Relaxed structures: SiTiN2

In SiTiN2, one Ti atom in 7 was replaced by Mn, Mo or W. All runs used one cell of 28 atoms, in which the atoms and the lattice relaxed.

Mn substituting for Ti in SiTiN2 (R-3m), 1 in 7, spin-polarized, relaxed in PBE (VASP):
{"group": "R-3", "cell": {"a": 7.367, "c": 15.537}, "sites": [["Mn", "3b", 0, 0, 0.5], ["N", "6c", 0, 0, 0.2672], ["N", "18f", 0.0476, 0.2411, 0.3991], ["N", "18f", 0.0476, 0.2376, 0.9332], ["Si", "3a", 0, 0, 0], ["Si", "18f", 0.0476, 0.2374, 0.6656], ["Ti", "18f", 0.0462, 0.2356, 0.1668]]}

Mo substituting for Ti in SiTiN2 (R-3m), 1 in 7, relaxed in PBE (VASP):
{"group": "R-3", "cell": {"a": 7.347, "c": 15.674}, "sites": [["Mo", "3b", 0, 0, 0.5], ["N", "6c", 0, 0, 0.2657], ["N", "18f", 0.0471, 0.2349, 0.3982], ["N", "18f", 0.0471, 0.2378, 0.934], ["Si", "3a", 0, 0, 0], ["Si", "18f", 0.0483, 0.2385, 0.668], ["Ti", "18f", 0.0475, 0.2377, 0.1666]]}

W substituting for Ti in SiTiN2 (R-3m), 1 in 7, relaxed in PBE (VASP):
{"group": "R-3", "cell": {"a": 7.344, "c": 15.718}, "sites": [["N", "6c", 0, 0, 0.2346], ["N", "18f", 0.047, 0.8137, 0.898], ["N", "18f", 0.0471, 0.8091, 0.4343], ["Si", "3b", 0, 0, 0.5], ["Si", "18f", 0.0485, 0.8096, 0.1687], ["Ti", "18f", 0.048, 0.8096, 0.6665], ["W", "3a", 0, 0, 0]]}
